Relaxed structures: Cu2SiSe4

Films of Cu2SiSe4 with (101) faces were cut to different thicknesses. Each has the bulk's composition, and bare surfaces. Indices refer to the conventional cell of the ordered crystal (I-42m). The in-plane lattice was held at the bulk's, and all atoms relaxed.

Cu2SiSe4 (I-42m), relaxed in PBEsol:
{"group": "I-42m", "cell": {"a": 5.306, "c": 10.479}, "sites": [["Cu", "4d", 0, 0.5, 0.25], ["Se", "8i", 0.2391, 0.2391, 0.6152], ["Si", "2a", 0, 0, 0]]}

The (101) surface of Cu2SiSe4 (I-42m), 4.7 Å film, relaxed in r2SCAN:
7
Lattice="5.438 0 0 -2.719 5.8932 0 0 0 16.5606" pbc="T T F"
Se 4.014 2.936 6.418
Se 1.522 5.214 7.482
Cu -0.18 1.418 7.571
Si 2.884 3.488 8.28
Cu -0.18 5.558 8.99
Se 1.522 1.762 9.078
Se -1.424 4.04 10.143

The (101) surface of Cu2SiSe4 (I-42m), 4.7 Å film, relaxed in PBEsol:
7
Lattice="5.3063 0 0 -2.6531 5.8731 0 0 0 16.5606" pbc="T T F"
Se -1.321 2.977 6.416
Se 1.446 5.18 7.442
Cu -0.208 1.384 7.583
Si 2.82 3.476 8.28
Cu -0.208 5.568 8.977
Se 1.446 1.772 9.119
Se -1.321 3.976 10.145

The (101) surface of Cu2SiSe4 (I-42m), 9.5 Å film, relaxed in r2SCAN:
14
Lattice="5.438 0 0 -2.719 5.8932 0 0 0 21.2946" pbc="T T F"
Se -1.261 3.217 6.376
Cu -0.326 1.4 7.359
Se 1.398 5.221 7.564
Si 2.809 3.507 8.143
Se 1.432 1.775 8.838
Cu 0.045 5.798 9.43
Se -1.378 4.004 10.011
Se 4.06 0.567 11.284
Cu 2.764 4.666 11.865
Se 1.432 2.796 12.456
Si 2.809 1.063 13.152
Se -1.321 5.243 13.73
Cu -0.326 3.171 13.935
Se 4.177 1.354 14.919

The (101) surface of Cu2SiSe4 (I-42m), 9.5 Å film, relaxed in PBEsol:
14
Lattice="5.3063 0 0 -2.6531 5.8731 0 0 0 21.2946" pbc="T T F"
Se -1.18 3.179 6.429
Cu -0.356 1.328 7.426
Se 1.312 5.133 7.553
Si 2.746 3.448 8.198
Se 1.354 1.733 8.94
Cu 0.062 5.763 9.438
Se -1.285 3.942 10.058
Se 4.022 0.613 11.236
Cu 2.715 4.665 11.856
Se 1.354 2.822 12.354
Si 2.746 1.107 13.097
Se -1.341 5.295 13.741
Cu -0.356 3.227 13.869
Se 4.126 1.376 14.866

The (101) surface of Cu2SiSe4 (I-42m), 14.2 Å film, relaxed in r2SCAN:
21
Lattice="5.438 0 0 -2.719 5.8932 0 0 0 26.0285" pbc="T T F"
Se -1.259 3.181 6.347
Cu -0.294 1.382 7.339
Se 1.427 5.206 7.534
Si 2.837 3.497 8.122
Se 1.449 1.776 8.83
Cu 0.068 5.796 9.384
Se -1.362 4.013 9.995
Se 4.058 0.619 11.248
Cu 2.682 4.634 11.795
Se 1.295 2.798 12.367
Si 2.67 1.083 13.014
Se -1.424 5.261 13.661
Cu -0.037 3.425 14.234
Se 4.058 1.547 14.781
Se 1.357 4.046 16.034
Cu 2.787 2.263 16.644
Se 1.449 0.39 17.199
Si 0.118 4.562 17.906
Se -1.292 2.853 18.495
Cu -0.294 0.783 18.689
Se 1.46 4.878 19.681

The (101) surface of Cu2SiSe4 (I-42m), 14.2 Å film, relaxed in PBEsol:
21
Lattice="5.3063 0 0 -2.6531 5.8731 0 0 0 26.0285" pbc="T T F"
Se -1.168 3.105 6.448
Cu -0.318 1.27 7.454
Se 1.346 5.077 7.559
Si 2.779 3.403 8.221
Se 1.382 1.694 8.97
Cu 0.094 5.719 9.436
Se -1.276 3.922 10.092
Se 4.004 0.635 11.255
Cu 2.602 4.6 11.815
Se 1.201 2.782 12.326
Si 2.588 1.079 13.014
Se -1.452 5.249 13.702
Cu -0.051 3.432 14.214
Se 4.004 1.523 14.773
Se 1.377 4.109 15.937
Cu 2.747 2.312 16.593
Se 1.382 0.465 17.059
Si 0.126 4.629 17.808
Se -1.308 2.955 18.47
Cu -0.318 0.888 18.575
Se 1.485 4.926 19.58

The (101) surface of Cu2SiSe4 (I-42m), 18.9 Å film, relaxed in r2SCAN:
28
Lattice="5.438 0 0 -2.719 5.8932 0 0 0 30.7625" pbc="T T F"
Se -1.247 3.161 6.332
Cu -0.284 1.36 7.321
Se 1.431 5.183 7.506
Si 2.844 3.478 8.104
Se 1.462 1.751 8.805
Cu 0.082 5.773 9.365
Se -1.349 3.991 9.972
Se 4.069 0.609 11.226
Cu 2.698 4.631 11.769
Se 1.312 2.793 12.333
Si 2.684 1.083 12.99
Se -1.41 5.263 13.639
Cu -0.031 3.42 14.184
Se 4.054 1.561 14.765
Se 1.335 4.093 15.997
Cu 2.688 2.234 16.579
Se 1.309 0.391 17.123
Si -0.035 4.571 17.773
Se 4.031 2.861 18.429
Cu -0.021 1.023 18.993
Se 1.35 5.045 19.536
Se 1.37 1.663 20.79
Cu 0.082 5.774 21.398
Se -1.257 3.903 21.957
Si 0.125 2.176 22.659
Se 4.15 0.47 23.256
Cu 2.435 4.294 23.441
Se 1.472 2.493 24.431

The (101) surface of Cu2SiSe4 (I-42m), 18.9 Å film, relaxed in PBEsol:
28
Lattice="5.3063 0 0 -2.6531 5.8731 0 0 0 30.7625" pbc="T T F"
Se -1.148 3.13 6.458
Cu -0.305 1.288 7.457
Se 1.355 5.095 7.565
Si 2.79 3.419 8.228
Se 1.399 1.704 8.968
Cu 0.107 5.728 9.448
Se -1.259 3.925 10.097
Se 4.02 0.631 11.27
Cu 2.621 4.599 11.828
Se 1.223 2.774 12.326
Si 2.607 1.078 13.029
Se -1.434 5.249 13.717
Cu -0.05 3.416 14.194
Se 3.994 1.528 14.806
Se 1.341 4.106 15.956
Cu 2.603 2.219 16.568
Se 1.22 0.386 17.045
Si -0.046 4.557 17.734
Se 3.876 2.861 18.436
Cu -0.032 1.035 18.935
Se 1.367 5.004 19.492
Se 1.394 1.709 20.665
Cu 0.107 5.78 21.314
Se -1.254 3.931 21.794
Si 0.137 2.215 22.535
Se 4.008 0.539 23.197
Cu 2.348 4.346 23.306
Se 1.505 2.505 24.305
